Relaxed structures: TiNb2TaC4

The amount of W in TiNb2TaC4 was varied, by putting it in place of one Ti atom in cells of 64 and 32 atoms. In each cell the atoms and the lattice relaxed.

TiNb2TaC4 (P4/mmm), relaxed in vdW-DF3-opt1 (Quantum ESPRESSO):
{"group": "P4/mmm", "cell": {"a": 4.426, "c": 4.427}, "sites": [["C", "1a", 0, 0, 0], ["C", "1c", 0.5, 0.5, 0], ["C", "2e", 0, 0.5, 0.5], ["Nb", "2f", 0, 0.5, 0], ["Ta", "1d", 0.5, 0.5, 0.5], ["Ti", "1b", 0, 0, 0.5]]}

TiNb2TaC4 (P4/mmm), relaxed in HSE06 (our DFT code):
{"group": "P4/mmm", "cell": {"a": 4.419, "c": 4.419}, "sites": [["C", "1a", 0, 0, 0], ["C", "1c", 0.5, 0.5, 0], ["C", "2e", 0, 0.5, 0.5], ["Nb", "2f", 0, 0.5, 0], ["Ta", "1d", 0.5, 0.5, 0.5], ["Ti", "1b", 0, 0, 0.5]]}

W substituting for Ti in TiNb2TaC4 (P4/mmm), 12.5% W, relaxed in r2SCAN (our DFT code):
{"group": "I4/mmm", "cell": {"a": 12.559, "c": 8.896}, "sites": [["C", "4d", 0, 0.5, 0.25], ["C", "4e", 0, 0, 0.2493], ["C", "8f", 0.25, 0.25, 0.25], ["C", "8h", 0.1254, 0.1254, 0.5], ["C", "8h", 0.1257, 0.1257, 0], ["C", "16l", 0.1247, 0.3753, 0.5], ["C", "16n", 0, 0.2498, 0.2503], ["Nb", "16k", 0.125, 0.375, 0.25], ["Nb", "16m", 0.1252, 0.1252, 0.2495], ["Ta", "8i", 0, 0.2501, 0], ["Ta", "8j", 0, 0.2503, 0.5], ["Ti", "2a", 0, 0, 0], ["Ti", "4c", 0, 0.5, 0], ["Ti", "8h", 0.2493, 0.2493, 0.5], ["W", "2b", 0, 0, 0.5]]}

W substituting for Ti in TiNb2TaC4 (P4/mmm), 12.5% W, relaxed in PBEsol (our DFT code):
{"group": "I4/mmm", "cell": {"a": 12.478, "c": 8.838}, "sites": [["C", "4d", 0, 0.5, 0.25], ["C", "4e", 0, 0, 0.2494], ["C", "8f", 0.25, 0.25, 0.25], ["C", "8h", 0.1254, 0.1254, 0.5], ["C", "8h", 0.1256, 0.1256, 0], ["C", "16l", 0.1247, 0.3752, 0.5], ["C", "16n", 0, 0.2498, 0.2503], ["Nb", "16k", 0.125, 0.375, 0.25], ["Nb", "16m", 0.1253, 0.1253, 0.2493], ["Ta", "8i", 0, 0.2502, 0], ["Ta", "8j", 0, 0.2505, 0.5], ["Ti", "2a", 0, 0, 0], ["Ti", "4c", 0, 0.5, 0], ["Ti", "8h", 0.2494, 0.2494, 0.5], ["W", "2b", 0, 0, 0.5]]}

W substituting for Ti in TiNb2TaC4 (P4/mmm), 12.5% W, relaxed in r2SCAN+SOC (our DFT code):
{"group": "I4/mmm", "cell": {"a": 12.558, "c": 8.894}, "sites": [["C", "4d", 0, 0.5, 0.25], ["C", "4e", 0, 0, 0.2492], ["C", "8f", 0.25, 0.25, 0.25], ["C", "8h", 0.1254, 0.1254, 0.5], ["C", "8h", 0.1257, 0.1257, 0], ["C", "16l", 0.1247, 0.3752, 0.5], ["C", "16n", 0, 0.2498, 0.2503], ["Nb", "16k", 0.125, 0.375, 0.25], ["Nb", "16m", 0.1252, 0.1252, 0.2496], ["Ta", "8i", 0, 0.2501, 0], ["Ta", "8j", 0, 0.2502, 0.5], ["Ti", "2a", 0, 0, 0], ["Ti", "4c", 0, 0.5, 0], ["Ti", "8h", 0.2493, 0.2493, 0.5], ["W", "2b", 0, 0, 0.5]]}

W substituting for Ti in TiNb2TaC4 (P4/mmm), 12.5% W, relaxed in HSE06 (our DFT code):
{"group": "I4/mmm", "cell": {"a": 12.494, "c": 8.846}, "sites": [["C", "4d", 0, 0.5, 0.25], ["C", "4e", 0, 0, 0.2484], ["C", "8f", 0.25, 0.25, 0.25], ["C", "8h", 0.1257, 0.1257, 0], ["C", "8h", 0.126, 0.126, 0.5], ["C", "16l", 0.1246, 0.3753, 0], ["C", "16n", 0, 0.2497, 0.2504], ["Nb", "16k", 0.125, 0.375, 0.25], ["Nb", "16m", 0.125, 0.125, 0.2502], ["Ta", "8i", 0, 0.2496, 0], ["Ta", "8j", 0, 0.2498, 0.5], ["Ti", "2a", 0, 0, 0], ["Ti", "4c", 0, 0.5, 0], ["Ti", "8h", 0.2495, 0.2495, 0.5], ["W", "2b", 0, 0, 0.5]]}

W substituting for Ti in TiNb2TaC4 (P4/mmm), 25% W, relaxed in r2SCAN (our DFT code):
{"group": "I4/mmm", "cell": {"a": 8.886, "c": 8.887}, "sites": [["C", "4d", 0, 0.5, 0.25], ["C", "4e", 0, 0, 0.2513], ["C", "8f", 0.25, 0.25, 0.25], ["C", "8i", 0, 0.2519, 0], ["C", "8j", 0, 0.2496, 0.5], ["Nb", "16n", 0, 0.2503, 0.2496], ["Ta", "8h", 0.2493, 0.2493, 0], ["Ti", "2b", 0, 0, 0.5], ["Ti", "4c", 0, 0.5, 0], ["W", "2a", 0, 0, 0]]}

W substituting for Ti in TiNb2TaC4 (P4/mmm), 25% W, relaxed in PBEsol (our DFT code):
{"group": "I4/mmm", "cell": {"a": 8.829, "c": 8.83}, "sites": [["C", "4d", 0, 0.5, 0.25], ["C", "4e", 0, 0, 0.251], ["C", "8f", 0.25, 0.25, 0.25], ["C", "8i", 0, 0.2515, 0], ["C", "8j", 0, 0.2497, 0.5], ["Nb", "16n", 0, 0.2506, 0.25], ["Ta", "8h", 0.2499, 0.2499, 0], ["Ti", "2b", 0, 0, 0.5], ["Ti", "4c", 0, 0.5, 0], ["W", "2a", 0, 0, 0]]}

W substituting for Ti in TiNb2TaC4 (P4/mmm), 25% W, relaxed in vdW-DF3-opt1 (Quantum ESPRESSO):
{"group": "I4/mmm", "cell": {"a": 8.857, "c": 8.857}, "sites": [["C", "4d", 0, 0.5, 0.25], ["C", "4e", 0, 0, 0.2515], ["C", "8f", 0.25, 0.25, 0.25], ["C", "8i", 0, 0.252, 0], ["C", "8j", 0, 0.2497, 0.5], ["Nb", "16n", 0, 0.2506, 0.25], ["Ta", "8h", 0.2497, 0.2497, 0], ["Ti", "2b", 0, 0, 0.5], ["Ti", "4c", 0, 0.5, 0], ["W", "2a", 0, 0, 0]]}

W substituting for Ti in TiNb2TaC4 (P4/mmm), 25% W, relaxed in r2SCAN+SOC (our DFT code):
{"group": "I4/mmm", "cell": {"a": 8.885, "c": 8.886}, "sites": [["C", "4d", 0, 0.5, 0.25], ["C", "4e", 0, 0, 0.2513], ["C", "8f", 0.25, 0.25, 0.25], ["C", "8i", 0, 0.2518, 0], ["C", "8j", 0, 0.2496, 0.5], ["Nb", "16n", 0, 0.2504, 0.2498], ["Ta", "8h", 0.2493, 0.2493, 0], ["Ti", "2b", 0, 0, 0.5], ["Ti", "4c", 0, 0.5, 0], ["W", "2a", 0, 0, 0]]}

W substituting for Ti in TiNb2TaC4 (P4/mmm), 25% W, relaxed in HSE06 (our DFT code):
{"group": "I4/mmm", "cell": {"a": 8.838, "c": 8.842}, "sites": [["C", "4d", 0, 0.5, 0.25], ["C", "4e", 0, 0, 0.2527], ["C", "8f", 0.25, 0.25, 0.25], ["C", "8i", 0, 0.2533, 0], ["C", "8j", 0, 0.2493, 0.5], ["Nb", "16n", 0, 0.2501, 0.2489], ["Ta", "8h", 0.2485, 0.2485, 0], ["Ti", "2b", 0, 0, 0.5], ["Ti", "4c", 0, 0.5, 0], ["W", "2a", 0, 0, 0]]}
